Relaxed structures: Mg5ZnO6

In Mg5ZnO6, one O atom in 24 (site 3 of 4) was replaced by N or Cl. All runs used one cell of 48 atoms, in which the atoms and the lattice relaxed.

Mg5ZnO6 (Pmmm), relaxed in r2SCAN (VASP):
{"group": "Pmmm", "cell": {"a": 2.978, "b": 4.207, "c": 8.931}, "sites": [["Mg", "1h", 0.5, 0.5, 0.5], ["Mg", "2q", 0, 0, 0.3346], ["Mg", "2t", 0.5, 0.5, 0.1671], ["O", "1d", 0.5, 0, 0.5], ["O", "1e", 0, 0.5, 0], ["O", "2r", 0, 0.5, 0.3336], ["O", "2s", 0.5, 0, 0.1716], ["Zn", "1a", 0, 0, 0]]}

Mg5ZnO6 (Pmmm), relaxed in PBEsol (VASP):
{"group": "Pmmm", "cell": {"a": 2.987, "b": 4.219, "c": 8.951}, "sites": [["Mg", "1h", 0.5, 0.5, 0.5], ["Mg", "2q", 0, 0, 0.3344], ["Mg", "2t", 0.5, 0.5, 0.1665], ["O", "1d", 0.5, 0, 0.5], ["O", "1e", 0, 0.5, 0], ["O", "2r", 0, 0.5, 0.3335], ["O", "2s", 0.5, 0, 0.1709], ["Zn", "1a", 0, 0, 0]]}

N substituting for O (site 3 of 4) in Mg5ZnO6 (Pmmm), 1 in 24, spin-polarized, relaxed in r2SCAN (VASP):
{"group": "Fmmm", "cell": {"a": 8.399, "b": 11.94, "c": 17.897}, "sites": [["Mg", "16j", 0.25, 0.25, 0.1675], ["Mg", "16m", 0, 0.1246, 0.4166], ["Mg", "16m", 0, 0.1247, 0.2503], ["Mg", "16m", 0, 0.1254, 0.0837], ["Mg", "16n", 0.2492, 0, 0.1675], ["N", "4a", 0, 0, 0], ["O", "4b", 0, 0, 0.5], ["O", "8h", 0, 0.2469, 0.5], ["O", "8i", 0, 0, 0.1688], ["O", "8i", 0, 0, 0.3336], ["O", "16k", 0.25, 0.1253, 0.25], ["O", "16m", 0, 0.2499, 0.3333], ["O", "32p", 0.2494, 0.1246, 0.4144], ["Zn", "8e", 0.25, 0.25, 0], ["Zn", "8g", 0.2476, 0, 0]]}

N substituting for O (site 3 of 4) in Mg5ZnO6 (Pmmm), 1 in 24, spin-polarized, relaxed in PBEsol (VASP):
{"group": "Fmmm", "cell": {"a": 8.409, "b": 11.983, "c": 17.95}, "sites": [["Mg", "16j", 0.25, 0.25, 0.1674], ["Mg", "16m", 0, 0.1246, 0.4169], ["Mg", "16m", 0, 0.1248, 0.2503], ["Mg", "16m", 0, 0.1251, 0.0833], ["Mg", "16n", 0.2493, 0, 0.1674], ["N", "4a", 0, 0, 0], ["O", "4b", 0, 0, 0.5], ["O", "8h", 0, 0.247, 0.5], ["O", "8i", 0, 0, 0.1688], ["O", "8i", 0, 0, 0.3337], ["O", "16k", 0.25, 0.1253, 0.25], ["O", "16m", 0, 0.2499, 0.3334], ["O", "32p", 0.2492, 0.1247, 0.4146], ["Zn", "8e", 0.25, 0.25, 0], ["Zn", "8g", 0.2453, 0, 0]]}

Cl substituting for O (site 3 of 4) in Mg5ZnO6 (Pmmm), 1 in 24, relaxed in r2SCAN (VASP):
{"group": "Fmmm", "cell": {"a": 8.506, "b": 12.097, "c": 18.208}, "sites": [["Cl", "4a", 0, 0, 0], ["Mg", "16j", 0.25, 0.25, 0.1695], ["Mg", "16m", 0, 0.1234, 0.2515], ["Mg", "16m", 0, 0.1253, 0.4147], ["Mg", "16m", 0, 0.1378, 0.0926], ["Mg", "16n", 0.2489, 0, 0.1673], ["O", "4b", 0, 0, 0.5], ["O", "8h", 0, 0.2485, 0.5], ["O", "8i", 0, 0, 0.1682], ["O", "8i", 0, 0, 0.3336], ["O", "16k", 0.25, 0.1246, 0.25], ["O", "16m", 0, 0.2474, 0.3303], ["O", "32p", 0.2487, 0.1266, 0.0889], ["Zn", "8e", 0.25, 0.25, 0], ["Zn", "8g", 0.2285, 0, 0.5]]}

Cl substituting for O (site 3 of 4) in Mg5ZnO6 (Pmmm), 1 in 24, relaxed in PBEsol (VASP):
{"group": "Fmmm", "cell": {"a": 8.532, "b": 12.134, "c": 18.23}, "sites": [["Cl", "4a", 0, 0, 0], ["Mg", "16j", 0.25, 0.25, 0.1693], ["Mg", "16m", 0, 0.1233, 0.2515], ["Mg", "16m", 0, 0.1252, 0.4151], ["Mg", "16m", 0, 0.1381, 0.0922], ["Mg", "16n", 0.2488, 0, 0.1671], ["O", "4b", 0, 0, 0.5], ["O", "8h", 0, 0.2486, 0.5], ["O", "8i", 0, 0, 0.1678], ["O", "8i", 0, 0, 0.3338], ["O", "16k", 0.25, 0.1246, 0.25], ["O", "16m", 0, 0.2473, 0.3305], ["O", "32p", 0.2487, 0.1263, 0.0881], ["Zn", "8e", 0.25, 0.25, 0], ["Zn", "8g", 0.2287, 0, 0.5]]}
